Relaxed structures: Mg3ZnO4

In Mg3ZnO4, one Zn atom in 4 was replaced by Al, Cu or Ga. All runs used one cell of 32 atoms, in which the atoms and the lattice relaxed.

Mg3ZnO4 (P2/m), relaxed in r2SCAN:
{"group": "P2/m", "cell": {"a": 5.169, "b": 2.986, "c": 9.901, "beta": 100.06}, "sites": [["Mg", "2m", 0.1259, 0, 0.3757], ["Mg", "2m", 0.3754, 0, 0.1254], ["Mg", "2n", 0.1256, 0.5, 0.8766], ["O", "1a", 0, 0, 0], ["O", "1e", 0.5, 0.5, 0], ["O", "1f", 0, 0.5, 0.5], ["O", "1g", 0.5, 0, 0.5], ["O", "2m", 0.2473, 0, 0.7537], ["O", "2n", 0.2459, 0.5, 0.2485], ["Zn", "2n", 0.3756, 0.5, 0.6273]]}

Al substituting for Zn in Mg3ZnO4 (P2/m), 1 in 4, relaxed in r2SCAN:
32
Lattice="-5.1815 2.9985 0.0074 -5.1815 -2.9985 0.0074 3.4405 0 9.7783" pbc="T T T"
O -2.593 -1.499 0.007
O -5.193 -0.011 0.042
O -0.011 0.011 0.035
O -2.582 1.499 0.04
Mg -6.054 -1.499 1.243
Mg -8.639 -0.007 1.232
Mg -3.458 0.007 1.225
Mg -6.04 1.499 1.204
O -4.34 1.499 2.423
O -4.255 -1.499 2.473
O -1.749 -0.093 2.457
O -6.931 0.093 2.464
Al -2.569 -1.499 3.625
Mg -5.166 0.009 3.701
Mg 0.016 -0.009 3.694
Zn -2.642 1.499 3.719
O -3.354 -2.831 4.718
O -1.009 -1.499 4.747
O -3.354 -0.168 4.718
O -6.046 -1.499 4.893
Zn -4.33 -1.499 6.143
Mg -6.925 0 6.115
Mg -1.744 0 6.107
Zn -4.342 1.499 6.216
O -2.584 -1.499 7.36
O -5.237 -0.012 7.419
O -0.055 0.012 7.412
O -2.565 1.499 7.378
Mg -0.886 -1.499 8.591
Mg -3.472 -0.003 8.567
Mg 1.709 0.003 8.559
Mg -0.88 1.499 8.59

Al substituting for Zn in Mg3ZnO4 (P2/m), 1 in 4, relaxed in PBE:
32
Lattice="-5.2432 3.0349 0.0093 -5.2432 -3.0349 0.0093 3.478 0 9.8952" pbc="T T T"
O -2.624 -1.517 0.006
O -5.256 -0.011 0.044
O -0.012 0.011 0.035
O -2.613 1.517 0.042
Mg -3.499 0.007 1.243
Mg -6.113 1.517 1.219
Mg -6.126 -1.517 1.255
Mg -8.742 -0.007 1.252
O -4.307 -1.517 2.505
O -1.77 -0.099 2.487
O -7.014 0.099 2.496
O -4.395 1.517 2.451
Al -2.599 -1.517 3.672
Mg -5.227 0.008 3.748
Mg 0.017 -0.008 3.739
Zn -2.67 1.517 3.754
O -3.394 -2.87 4.777
O -1.015 -1.517 4.807
O -3.394 -0.165 4.777
O -6.117 -1.517 4.955
Zn -4.385 -1.517 6.223
Mg -7.011 -0.001 6.189
Mg -1.768 0.001 6.18
Zn -4.399 1.517 6.299
O -2.616 -1.517 7.452
O -5.305 -0.01 7.512
O -0.062 0.01 7.503
O -2.6 1.517 7.462
Mg -0.9 -1.517 8.698
Mg -3.518 -0.003 8.671
Mg 1.725 0.003 8.662
Mg -0.895 1.517 8.694

Cu substituting for Zn in Mg3ZnO4 (P2/m), 1 in 4, spin-polarized, relaxed in r2SCAN:
32
Lattice="-5.1675 3.0144 0.0407 -5.1415 -2.9693 0.0006 3.3974 0.0504 9.7333" pbc="T T T"
O -5.149 0.009 0.023
O -0.006 -0.006 0.027
O -2.59 1.486 0.021
O -7.743 1.518 0.052
Mg -6.007 -1.491 1.217
Mg -3.44 0.008 1.249
Mg -8.576 0.024 1.276
Mg -6.032 1.496 1.256
O -6.82 -0.053 2.387
O -1.725 -0.034 2.438
O -4.276 -1.475 2.467
O -4.335 1.522 2.461
Cu -2.601 -1.45 3.645
Mg -0.026 0.03 3.673
Mg -5.186 0.055 3.69
Zn -2.611 1.545 3.661
O -3.447 -2.863 4.849
O -0.956 -1.429 4.843
O -6.049 -1.419 4.899
O -3.542 0.18 4.966
Zn -4.331 -1.394 6.121
Mg -6.925 0.095 6.122
Mg -1.789 0.078 6.095
Zn -4.356 1.592 6.173
O -2.602 -1.419 7.335
O -0.062 0.051 7.333
O -5.234 0.088 7.388
O -2.606 1.58 7.368
Mg -0.898 -1.435 8.55
Mg 1.673 0.051 8.531
Mg -3.484 0.074 8.551
Mg -0.91 1.559 8.569

Cu substituting for Zn in Mg3ZnO4 (P2/m), 1 in 4, spin-polarized, relaxed in PBE:
32
Lattice="-5.2313 3.0517 0.0417 -5.2055 -3.0069 0.0013 3.4385 0.051 9.8545" pbc="T T T"
O -5.212 0.009 0.022
O -0.006 -0.006 0.028
O -7.838 1.536 0.053
Mg -6.083 -1.509 1.228
Mg -8.683 0.025 1.296
Mg -3.482 0.006 1.267
Mg -6.107 1.515 1.272
O -6.901 -0.056 2.411
O -4.335 -1.494 2.495
O -1.741 -0.032 2.462
O -4.39 1.54 2.49
Cu -2.634 -1.467 3.688
Mg -0.026 0.031 3.72
Mg -5.251 0.056 3.737
Zn -2.642 1.565 3.701
O -3.492 -2.898 4.911
O -0.968 -1.446 4.904
O -6.126 -1.436 4.961
O -3.591 0.19 5.031
Zn -4.386 -1.414 6.201
Mg -7.012 0.096 6.196
Mg -1.813 0.078 6.168
Zn -4.41 1.609 6.259
O -2.633 -1.437 7.428
O -0.065 0.047 7.428
O -5.303 0.086 7.487
O -2.635 1.599 7.464
Mg 1.694 0.05 8.637
Mg -0.91 -1.455 8.66
Mg -3.528 0.073 8.657
Mg -0.922 1.577 8.68
O 0.816 1.554 9.874

Ga substituting for Zn in Mg3ZnO4 (P2/m), 1 in 4, relaxed in r2SCAN:
32
Lattice="-5.1965 3.0023 0.0035 -5.1965 -3.0023 0.0035 3.4578 0 9.8054" pbc="T T T"
O -2.599 -1.501 0.003
O -5.198 -0.002 0.006
O -0.001 0.002 0.003
O -2.597 1.501 0.005
Mg -6.065 -1.501 1.199
Mg -8.662 -0.007 1.221
Mg -3.466 0.007 1.218
Mg -6.057 1.501 1.198
O -4.341 -1.501 2.441
O -6.911 0.016 2.415
O -1.715 -0.016 2.412
O -4.354 1.501 2.43
Ga -2.601 -1.501 3.674
Mg -5.194 0.001 3.689
Mg 0.002 -0.001 3.686
Zn -2.605 1.501 3.665
O -3.447 -2.969 4.871
O -6.064 -1.501 4.908
O -0.895 -1.501 4.876
O -3.447 -0.034 4.871
Mg -6.932 -0.008 6.145
Mg -1.735 0.008 6.141
Zn -4.349 -1.501 6.178
Zn -4.334 1.501 6.178
O -2.582 -1.501 7.376
O -5.23 -0.003 7.415
O -0.034 0.003 7.412
O -2.577 1.501 7.383
Mg -0.872 -1.501 8.6
Mg -3.473 0 8.58
Mg 1.723 0 8.576
Mg -0.873 1.501 8.604

Ga substituting for Zn in Mg3ZnO4 (P2/m), 1 in 4, relaxed in PBE:
32
Lattice="-5.2591 3.0393 0.0041 -5.2591 -3.0393 0.0041 3.4983 0 9.9247" pbc="T T T"
O -2.63 -1.52 0.003
O -5.261 -0.002 0.008
O -0.002 0.002 0.004
O -2.628 1.52 0.007
Mg -6.139 -1.52 1.211
Mg -8.767 -0.007 1.238
Mg -3.508 0.007 1.234
Mg -6.13 1.52 1.212
O -6.994 0.018 2.443
O -1.735 -0.018 2.439
O -4.394 -1.52 2.471
O -4.409 1.52 2.458
Ga -2.633 -1.52 3.716
Mg -5.256 0.001 3.736
Mg 0.003 -0.001 3.732
Zn -2.637 1.52 3.706
O -3.486 -3.002 4.926
O -0.908 -1.52 4.933
O -3.486 -0.038 4.926
O -6.137 -1.52 4.969
Mg -7.017 -0.008 6.219
Mg -1.758 0.008 6.215
Zn -4.403 -1.52 6.259
Zn -4.387 1.52 6.26
O -2.611 -1.52 7.469
O -5.297 -0.003 7.511
O -0.038 0.003 7.507
O -2.607 1.52 7.475
Mg -0.884 -1.52 8.708
Mg -3.516 0 8.684
Mg 1.743 0 8.68
Mg -0.884 1.52 8.711
